Relaxed structures: TaSi3Ge4

The amount of Al in TaSi3Ge4 was varied, by putting it in place of one Si atom in cells of 32 and 16 atoms. In each cell the atoms and the lattice relaxed.

Al substituting for Si in TaSi3Ge4 (P-43m), 8.33% Al, relaxed in LDA (GPAW):
{"group": "I-42m", "cell": {"a": 11.132, "c": 11.414}, "sites": [["Al", "2b", 0, 0, 0.5], ["Ge", "8i", 0.1225, 0.1225, 0.6395], ["Ge", "8i", 0.1248, 0.1248, 0.1232], ["Ge", "16j", 0.1197, 0.376, 0.3728], ["Si", "2a", 0, 0, 0], ["Si", "4c", 0, 0.5, 0], ["Si", "16j", 0.0002, 0.2517, 0.2447], ["Ta", "8i", 0.2437, 0.2437, 0.501]]}

Al substituting for Si in TaSi3Ge4 (P-43m), 16.7% Al, relaxed in LDA (GPAW):
{"group": "I-4m2", "cell": {"a": 7.846, "c": 11.542}, "sites": [["Al", "2d", 0, 0.5, 0.75], ["Ge", "8i", 0, 0.2518, 0.6184], ["Ge", "8i", 0, 0.2552, 0.121], ["Si", "2c", 0, 0.5, 0.25], ["Si", "8g", 0.2485, 0.2485, 0.5], ["Ta", "4e", 0, 0, 0.2514]]}
